Relaxed structures: GaB2P3

Biaxial strain was applied to GaB2P3 in the (0001) plane. Positive strain is tensile. Indices refer to the conventional cell of the ordered crystal (P3m1). On the cubic axes of the simpler crystal in which B and Ga aren't told apart, (0001) is of the type {111}. The atoms and the rest of the lattice relaxed, so that the only stress is the imposed one.

GaB2P3 (P3m1), relaxed in r2SCAN (VASP):
{"group": "P3m1", "cell": {"a": 3.411, "c": 8.523}, "sites": [["B", "1b", "1/3", "2/3", 0.654], ["B", "1c", "2/3", "1/3", 0.3502], ["Ga", "1a", 0, 0, 0.0037], ["P", "1a", 0, 0, 0.2773], ["P", "1b", "1/3", "2/3", 0.8839], ["P", "1c", "2/3", "1/3", 0.5809]]}

GaB2P3 (P3m1), relaxed in WC (GPAW) (doubtful: the k-mesh, or the interpolation on it, may be too coarse):
{"group": "P3m1", "cell": {"a": 3.4, "c": 8.577}, "sites": [["B", "1b", "1/3", "2/3", 0.6519], ["B", "1c", "2/3", "1/3", 0.3514], ["Ga", "1a", 0, 0, 0.0063], ["P", "1a", 0, 0, 0.2805], ["P", "1b", "1/3", "2/3", 0.8796], ["P", "1c", "2/3", "1/3", 0.5804]]}

GaB2P3 (P3m1), relaxed in SCAN (GPAW):
{"group": "P3m1", "cell": {"a": 3.414, "c": 8.555}, "sites": [["B", "1b", "1/3", "2/3", 0.6533], ["B", "1c", "2/3", "1/3", 0.3507], ["Ga", "1a", 0, 0, 0.0046], ["P", "1a", 0, 0, 0.2787], ["P", "1b", "1/3", "2/3", 0.8821], ["P", "1c", "2/3", "1/3", 0.5805]]}

GaB2P3 (P3m1), relaxed in TM (VASP) (doubtful: the k-mesh, or the interpolation on it, may be too coarse):
{"group": "P3m1", "cell": {"a": 3.382, "c": 8.515}, "sites": [["B", "1b", "1/3", "2/3", 0.6525], ["B", "1c", "2/3", "1/3", 0.3507], ["Ga", "1a", 0, 0, 0.0055], ["P", "1a", 0, 0, 0.2788], ["P", "1b", "1/3", "2/3", 0.8817], ["P", "1c", "2/3", "1/3", 0.5808]]}

GaB2P3 (P3m1), relaxed in r2SCANh (VASP):
{"group": "P3m1", "cell": {"a": 3.404, "c": 8.512}, "sites": [["B", "1b", "1/3", "2/3", 0.6538], ["B", "1c", "2/3", "1/3", 0.3502], ["Ga", "1a", 0, 0, 0.0038], ["P", "1a", 0, 0, 0.2774], ["P", "1b", "1/3", "2/3", 0.8838], ["P", "1c", "2/3", "1/3", 0.5809]]}

GaB2P3 (P3m1), relaxed in HSE06 (VASP):
{"group": "P3m1", "cell": {"a": 3.401, "c": 8.522}, "sites": [["B", "1b", "1/3", "2/3", 0.6533], ["B", "1c", "2/3", "1/3", 0.3506], ["Ga", "1a", 0, 0, 0.0041], ["P", "1a", 0, 0, 0.2783], ["P", "1b", "1/3", "2/3", 0.8829], ["P", "1c", "2/3", "1/3", 0.5809]]}

GaB2P3 (P3m1), relaxed in LDA (SIESTA) (doubtful: the k-mesh, or the interpolation on it, may be too coarse):
{"group": "P3m1", "cell": {"a": 3.385, "c": 8.494}, "sites": [["B", "1b", "1/3", "2/3", 0.6531], ["B", "1c", "2/3", "1/3", 0.3496], ["Ga", "1a", 0, 0, 0.0053], ["P", "1a", 0, 0, 0.2781], ["P", "1b", "1/3", "2/3", 0.883], ["P", "1c", "2/3", "1/3", 0.5809]]}

GaB2P3 (P3m1), -1.6% biaxial strain in the (0001) plane, relaxed in r2SCAN (VASP):
{"group": "P3m1", "cell": {"a": 3.357, "c": 8.562}, "sites": [["B", "1b", "1/3", "2/3", 0.6537], ["B", "1c", "2/3", "1/3", 0.3507], ["Ga", "1a", 0, 0, 0.0055], ["P", "1a", 0, 0, 0.2774], ["P", "1b", "1/3", "2/3", 0.8823], ["P", "1c", "2/3", "1/3", 0.5804]]}

GaB2P3 (P3m1), -1.6% biaxial strain in the (0001) plane, relaxed in PBEsol (VASP) (doubtful: the k-mesh, or the interpolation on it, may be too coarse):
{"group": "P3m1", "cell": {"a": 3.337, "c": 8.577}, "sites": [["B", "1b", "1/3", "2/3", 0.6525], ["B", "1c", "2/3", "1/3", 0.3509], ["Ga", "1a", 0, 0, 0.0077], ["P", "1a", 0, 0, 0.2787], ["P", "1b", "1/3", "2/3", 0.8802], ["P", "1c", "2/3", "1/3", 0.58]]}

GaB2P3 (P3m1), -1.6% biaxial strain in the (0001) plane, relaxed in WC (GPAW) (doubtful: the k-mesh, or the interpolation on it, may be too coarse):
{"group": "P3m1", "cell": {"a": 3.345, "c": 8.648}, "sites": [["B", "1b", "1/3", "2/3", 0.6512], ["B", "1c", "2/3", "1/3", 0.3522], ["Ga", "1a", 0, 0, 0.0091], ["P", "1a", 0, 0, 0.281], ["P", "1b", "1/3", "2/3", 0.877], ["P", "1c", "2/3", "1/3", 0.5795]]}

GaB2P3 (P3m1), -1.6% biaxial strain in the (0001) plane, relaxed in TM (VASP) (doubtful: the k-mesh, or the interpolation on it, may be too coarse):
{"group": "P3m1", "cell": {"a": 3.329, "c": 8.582}, "sites": [["B", "1b", "1/3", "2/3", 0.6519], ["B", "1c", "2/3", "1/3", 0.3514], ["Ga", "1a", 0, 0, 0.0083], ["P", "1a", 0, 0, 0.2791], ["P", "1b", "1/3", "2/3", 0.8794], ["P", "1c", "2/3", "1/3", 0.5799]]}

GaB2P3 (P3m1), -1.6% biaxial strain in the (0001) plane, relaxed in r2SCANh (VASP):
{"group": "P3m1", "cell": {"a": 3.35, "c": 8.552}, "sites": [["B", "1b", "1/3", "2/3", 0.6535], ["B", "1c", "2/3", "1/3", 0.3508], ["Ga", "1a", 0, 0, 0.0055], ["P", "1a", 0, 0, 0.2776], ["P", "1b", "1/3", "2/3", 0.8822], ["P", "1c", "2/3", "1/3", 0.5805]]}

GaB2P3 (P3m1), -1.6% biaxial strain in the (0001) plane, relaxed in HSE06 (VASP):
{"group": "P3m1", "cell": {"a": 3.346, "c": 8.563}, "sites": [["B", "1b", "1/3", "2/3", 0.653], ["B", "1c", "2/3", "1/3", 0.3511], ["Ga", "1a", 0, 0, 0.006], ["P", "1a", 0, 0, 0.2784], ["P", "1b", "1/3", "2/3", 0.8812], ["P", "1c", "2/3", "1/3", 0.5804]]}

GaB2P3 (P3m1), -1.6% biaxial strain in the (0001) plane, relaxed in LDA (SIESTA) (doubtful: the k-mesh, or the interpolation on it, may be too coarse):
{"group": "P3m1", "cell": {"a": 3.33, "c": 8.558}, "sites": [["B", "1b", "1/3", "2/3", 0.6527], ["B", "1c", "2/3", "1/3", 0.3503], ["Ga", "1a", 0, 0, 0.0078], ["P", "1a", 0, 0, 0.2783], ["P", "1b", "1/3", "2/3", 0.8808], ["P", "1c", "2/3", "1/3", 0.5801]]}

GaB2P3 (P3m1), -0.8% biaxial strain in the (0001) plane, relaxed in r2SCAN (VASP):
{"group": "P3m1", "cell": {"a": 3.384, "c": 8.542}, "sites": [["B", "1b", "1/3", "2/3", 0.6538], ["B", "1c", "2/3", "1/3", 0.3504], ["Ga", "1a", 0, 0, 0.0046], ["P", "1a", 0, 0, 0.2774], ["P", "1b", "1/3", "2/3", 0.8831], ["P", "1c", "2/3", "1/3", 0.5807]]}

GaB2P3 (P3m1), -0.8% biaxial strain in the (0001) plane, relaxed in PBEsol (VASP) (doubtful: the k-mesh, or the interpolation on it, may be too coarse):
{"group": "P3m1", "cell": {"a": 3.364, "c": 8.556}, "sites": [["B", "1b", "1/3", "2/3", 0.6526], ["B", "1c", "2/3", "1/3", 0.3506], ["Ga", "1a", 0, 0, 0.0069], ["P", "1a", 0, 0, 0.2787], ["P", "1b", "1/3", "2/3", 0.881], ["P", "1c", "2/3", "1/3", 0.5803]]}

GaB2P3 (P3m1), -0.8% biaxial strain in the (0001) plane, relaxed in WC (GPAW) (doubtful: the k-mesh, or the interpolation on it, may be too coarse):
{"group": "P3m1", "cell": {"a": 3.372, "c": 8.616}, "sites": [["B", "1b", "1/3", "2/3", 0.6516], ["B", "1c", "2/3", "1/3", 0.3518], ["Ga", "1a", 0, 0, 0.0077], ["P", "1a", 0, 0, 0.2807], ["P", "1b", "1/3", "2/3", 0.8783], ["P", "1c", "2/3", "1/3", 0.5799]]}

GaB2P3 (P3m1), -0.8% biaxial strain in the (0001) plane, relaxed in TM (VASP) (doubtful: the k-mesh, or the interpolation on it, may be too coarse):
{"group": "P3m1", "cell": {"a": 3.356, "c": 8.547}, "sites": [["B", "1b", "1/3", "2/3", 0.6524], ["B", "1c", "2/3", "1/3", 0.3512], ["Ga", "1a", 0, 0, 0.0064], ["P", "1a", 0, 0, 0.279], ["P", "1b", "1/3", "2/3", 0.8804], ["P", "1c", "2/3", "1/3", 0.5806]]}

GaB2P3 (P3m1), -0.8% biaxial strain in the (0001) plane, relaxed in r2SCANh (VASP):
{"group": "P3m1", "cell": {"a": 3.377, "c": 8.531}, "sites": [["B", "1b", "1/3", "2/3", 0.6537], ["B", "1c", "2/3", "1/3", 0.3505], ["Ga", "1a", 0, 0, 0.0046], ["P", "1a", 0, 0, 0.2775], ["P", "1b", "1/3", "2/3", 0.8831], ["P", "1c", "2/3", "1/3", 0.5807]]}

GaB2P3 (P3m1), -0.8% biaxial strain in the (0001) plane, relaxed in HSE06 (VASP):
{"group": "P3m1", "cell": {"a": 3.374, "c": 8.543}, "sites": [["B", "1b", "1/3", "2/3", 0.6532], ["B", "1c", "2/3", "1/3", 0.3508], ["Ga", "1a", 0, 0, 0.0049], ["P", "1a", 0, 0, 0.2783], ["P", "1b", "1/3", "2/3", 0.8821], ["P", "1c", "2/3", "1/3", 0.5807]]}

GaB2P3 (P3m1), -0.8% biaxial strain in the (0001) plane, relaxed in LDA (SIESTA) (doubtful: the k-mesh, or the interpolation on it, may be too coarse):
{"group": "P3m1", "cell": {"a": 3.357, "c": 8.526}, "sites": [["B", "1b", "1/3", "2/3", 0.653], ["B", "1c", "2/3", "1/3", 0.35], ["Ga", "1a", 0, 0, 0.0065], ["P", "1a", 0, 0, 0.2781], ["P", "1b", "1/3", "2/3", 0.8819], ["P", "1c", "2/3", "1/3", 0.5805]]}

GaB2P3 (P3m1), +0.8% biaxial strain in the (0001) plane, relaxed in r2SCAN (VASP):
{"group": "P3m1", "cell": {"a": 3.439, "c": 8.504}, "sites": [["B", "1b", "1/3", "2/3", 0.6542], ["B", "1c", "2/3", "1/3", 0.35], ["Ga", "1a", 0, 0, 0.0029], ["P", "1a", 0, 0, 0.2772], ["P", "1b", "1/3", "2/3", 0.8847], ["P", "1c", "2/3", "1/3", 0.5811]]}

GaB2P3 (P3m1), +0.8% biaxial strain in the (0001) plane, relaxed in PBEsol (VASP):
{"group": "P3m1", "cell": {"a": 3.418, "c": 8.49}, "sites": [["B", "1b", "1/3", "2/3", 0.6533], ["B", "1c", "2/3", "1/3", 0.3499], ["Ga", "1a", 0, 0, 0.004], ["P", "1a", 0, 0, 0.2782], ["P", "1b", "1/3", "2/3", 0.8835], ["P", "1c", "2/3", "1/3", 0.5811]]}

GaB2P3 (P3m1), +0.8% biaxial strain in the (0001) plane, relaxed in WC (GPAW):
{"group": "P3m1", "cell": {"a": 3.426, "c": 8.551}, "sites": [["B", "1b", "1/3", "2/3", 0.6522], ["B", "1c", "2/3", "1/3", 0.3511], ["Ga", "1a", 0, 0, 0.0051], ["P", "1a", 0, 0, 0.2803], ["P", "1b", "1/3", "2/3", 0.8806], ["P", "1c", "2/3", "1/3", 0.5807]]}

GaB2P3 (P3m1), +0.8% biaxial strain in the (0001) plane, relaxed in TM (VASP):
{"group": "P3m1", "cell": {"a": 3.411, "c": 8.492}, "sites": [["B", "1b", "1/3", "2/3", 0.6527], ["B", "1c", "2/3", "1/3", 0.3504], ["Ga", "1a", 0, 0, 0.0044], ["P", "1a", 0, 0, 0.2786], ["P", "1b", "1/3", "2/3", 0.8828], ["P", "1c", "2/3", "1/3", 0.5811]]}

GaB2P3 (P3m1), +0.8% biaxial strain in the (0001) plane, relaxed in r2SCANh (VASP):
{"group": "P3m1", "cell": {"a": 3.431, "c": 8.494}, "sites": [["B", "1b", "1/3", "2/3", 0.654], ["B", "1c", "2/3", "1/3", 0.35], ["Ga", "1a", 0, 0, 0.003], ["P", "1a", 0, 0, 0.2773], ["P", "1b", "1/3", "2/3", 0.8846], ["P", "1c", "2/3", "1/3", 0.5811]]}

GaB2P3 (P3m1), +0.8% biaxial strain in the (0001) plane, relaxed in HSE06 (VASP):
{"group": "P3m1", "cell": {"a": 3.428, "c": 8.503}, "sites": [["B", "1b", "1/3", "2/3", 0.6534], ["B", "1c", "2/3", "1/3", 0.3503], ["Ga", "1a", 0, 0, 0.0033], ["P", "1a", 0, 0, 0.2782], ["P", "1b", "1/3", "2/3", 0.8836], ["P", "1c", "2/3", "1/3", 0.5811]]}

GaB2P3 (P3m1), +0.8% biaxial strain in the (0001) plane, relaxed in LDA (SIESTA):
{"group": "P3m1", "cell": {"a": 3.412, "c": 8.471}, "sites": [["B", "1b", "1/3", "2/3", 0.6535], ["B", "1c", "2/3", "1/3", 0.3493], ["Ga", "1a", 0, 0, 0.0041], ["P", "1a", 0, 0, 0.2779], ["P", "1b", "1/3", "2/3", 0.8841], ["P", "1c", "2/3", "1/3", 0.5812]]}

GaB2P3 (P3m1), +1.6% biaxial strain in the (0001) plane, relaxed in r2SCAN (VASP):
{"group": "P3m1", "cell": {"a": 3.466, "c": 8.486}, "sites": [["B", "1b", "1/3", "2/3", 0.6543], ["B", "1c", "2/3", "1/3", 0.3498], ["Ga", "1a", 0, 0, 0.0021], ["P", "1a", 0, 0, 0.2772], ["P", "1b", "1/3", "2/3", 0.8854], ["P", "1c", "2/3", "1/3", 0.5812]]}

GaB2P3 (P3m1), +1.6% biaxial strain in the (0001) plane, relaxed in PBEsol (VASP):
{"group": "P3m1", "cell": {"a": 3.445, "c": 8.47}, "sites": [["B", "1b", "1/3", "2/3", 0.6534], ["B", "1c", "2/3", "1/3", 0.3496], ["Ga", "1a", 0, 0, 0.0031], ["P", "1a", 0, 0, 0.2781], ["P", "1b", "1/3", "2/3", 0.8843], ["P", "1c", "2/3", "1/3", 0.5813]]}

GaB2P3 (P3m1), +1.6% biaxial strain in the (0001) plane, relaxed in WC (GPAW):
{"group": "P3m1", "cell": {"a": 3.454, "c": 8.526}, "sites": [["B", "1b", "1/3", "2/3", 0.6525], ["B", "1c", "2/3", "1/3", 0.3508], ["Ga", "1a", 0, 0, 0.004], ["P", "1a", 0, 0, 0.2801], ["P", "1b", "1/3", "2/3", 0.8817], ["P", "1c", "2/3", "1/3", 0.581]]}

GaB2P3 (P3m1), +1.6% biaxial strain in the (0001) plane, relaxed in SCAN (GPAW):
{"group": "P3m1", "cell": {"a": 3.469, "c": 8.514}, "sites": [["B", "1b", "1/3", "2/3", 0.6537], ["B", "1c", "2/3", "1/3", 0.3503], ["Ga", "1a", 0, 0, 0.0029], ["P", "1a", 0, 0, 0.2786], ["P", "1b", "1/3", "2/3", 0.8838], ["P", "1c", "2/3", "1/3", 0.5808]]}

GaB2P3 (P3m1), +1.6% biaxial strain in the (0001) plane, relaxed in TM (VASP):
{"group": "P3m1", "cell": {"a": 3.438, "c": 8.472}, "sites": [["B", "1b", "1/3", "2/3", 0.6529], ["B", "1c", "2/3", "1/3", 0.3501], ["Ga", "1a", 0, 0, 0.0036], ["P", "1a", 0, 0, 0.2785], ["P", "1b", "1/3", "2/3", 0.8836], ["P", "1c", "2/3", "1/3", 0.5812]]}

GaB2P3 (P3m1), +1.6% biaxial strain in the (0001) plane, relaxed in r2SCANh (VASP):
{"group": "P3m1", "cell": {"a": 3.459, "c": 8.476}, "sites": [["B", "1b", "1/3", "2/3", 0.6542], ["B", "1c", "2/3", "1/3", 0.3498], ["Ga", "1a", 0, 0, 0.0021], ["P", "1a", 0, 0, 0.2773], ["P", "1b", "1/3", "2/3", 0.8853], ["P", "1c", "2/3", "1/3", 0.5813]]}

GaB2P3 (P3m1), +1.6% biaxial strain in the (0001) plane, relaxed in HSE06 (VASP):
{"group": "P3m1", "cell": {"a": 3.455, "c": 8.484}, "sites": [["B", "1b", "1/3", "2/3", 0.6536], ["B", "1c", "2/3", "1/3", 0.3501], ["Ga", "1a", 0, 0, 0.0025], ["P", "1a", 0, 0, 0.2782], ["P", "1b", "1/3", "2/3", 0.8844], ["P", "1c", "2/3", "1/3", 0.5813]]}

GaB2P3 (P3m1), +1.6% biaxial strain in the (0001) plane, relaxed in LDA (SIESTA):
{"group": "P3m1", "cell": {"a": 3.439, "c": 8.45}, "sites": [["B", "1b", "1/3", "2/3", 0.6536], ["B", "1c", "2/3", "1/3", 0.349], ["Ga", "1a", 0, 0, 0.0032], ["P", "1a", 0, 0, 0.2779], ["P", "1b", "1/3", "2/3", 0.8849], ["P", "1c", "2/3", "1/3", 0.5815]]}

GaB2P3 (P3m1), +1.6% biaxial strain in the (0001) plane, other dimensions held, relaxed in r2SCAN (VASP):
{"group": "P3m1", "cell": {"a": 3.466, "c": 8.523}, "sites": [["B", "1b", "1/3", "2/3", 0.6545], ["B", "1c", "2/3", "1/3", 0.3501], ["Ga", "1a", 0, 0, 0.0021], ["P", "1a", 0, 0, 0.2771], ["P", "1b", "1/3", "2/3", 0.8852], ["P", "1c", "2/3", "1/3", 0.5811]]}

GaB2P3 (P3m1), +1.6% biaxial strain in the (0001) plane, other dimensions held, relaxed in PBEsol (VASP):
{"group": "P3m1", "cell": {"a": 3.445, "c": 8.515}, "sites": [["B", "1b", "1/3", "2/3", 0.6536], ["B", "1c", "2/3", "1/3", 0.3499], ["Ga", "1a", 0, 0, 0.0031], ["P", "1a", 0, 0, 0.2781], ["P", "1b", "1/3", "2/3", 0.884], ["P", "1c", "2/3", "1/3", 0.5812]]}

GaB2P3 (P3m1), +1.6% biaxial strain in the (0001) plane, other dimensions held, relaxed in WC (GPAW):
{"group": "P3m1", "cell": {"a": 3.454, "c": 8.578}, "sites": [["B", "1b", "1/3", "2/3", 0.6527], ["B", "1c", "2/3", "1/3", 0.3512], ["Ga", "1a", 0, 0, 0.004], ["P", "1a", 0, 0, 0.2799], ["P", "1b", "1/3", "2/3", 0.8814], ["P", "1c", "2/3", "1/3", 0.5808]]}

GaB2P3 (P3m1), +1.6% biaxial strain in the (0001) plane, other dimensions held, relaxed in TM (VASP):
{"group": "P3m1", "cell": {"a": 3.438, "c": 8.515}, "sites": [["B", "1b", "1/3", "2/3", 0.653], ["B", "1c", "2/3", "1/3", 0.3504], ["Ga", "1a", 0, 0, 0.0037], ["P", "1a", 0, 0, 0.2784], ["P", "1b", "1/3", "2/3", 0.8834], ["P", "1c", "2/3", "1/3", 0.5811]]}

GaB2P3 (P3m1), +1.6% biaxial strain in the (0001) plane, other dimensions held, relaxed in r2SCANh (VASP):
{"group": "P3m1", "cell": {"a": 3.459, "c": 8.511}, "sites": [["B", "1b", "1/3", "2/3", 0.6543], ["B", "1c", "2/3", "1/3", 0.3501], ["Ga", "1a", 0, 0, 0.0021], ["P", "1a", 0, 0, 0.2772], ["P", "1b", "1/3", "2/3", 0.8851], ["P", "1c", "2/3", "1/3", 0.5812]]}

GaB2P3 (P3m1), +1.6% biaxial strain in the (0001) plane, other dimensions held, relaxed in HSE06 (VASP):
{"group": "P3m1", "cell": {"a": 3.455, "c": 8.522}, "sites": [["B", "1b", "1/3", "2/3", 0.6537], ["B", "1c", "2/3", "1/3", 0.3504], ["Ga", "1a", 0, 0, 0.0025], ["P", "1a", 0, 0, 0.2781], ["P", "1b", "1/3", "2/3", 0.8842], ["P", "1c", "2/3", "1/3", 0.5812]]}

GaB2P3 (P3m1), +1.6% biaxial strain in the (0001) plane, other dimensions held, relaxed in LDA (SIESTA):
{"group": "P3m1", "cell": {"a": 3.439, "c": 8.495}, "sites": [["B", "1b", "1/3", "2/3", 0.6538], ["B", "1c", "2/3", "1/3", 0.3493], ["Ga", "1a", 0, 0, 0.0032], ["P", "1a", 0, 0, 0.2778], ["P", "1b", "1/3", "2/3", 0.8846], ["P", "1c", "2/3", "1/3", 0.5813]]}
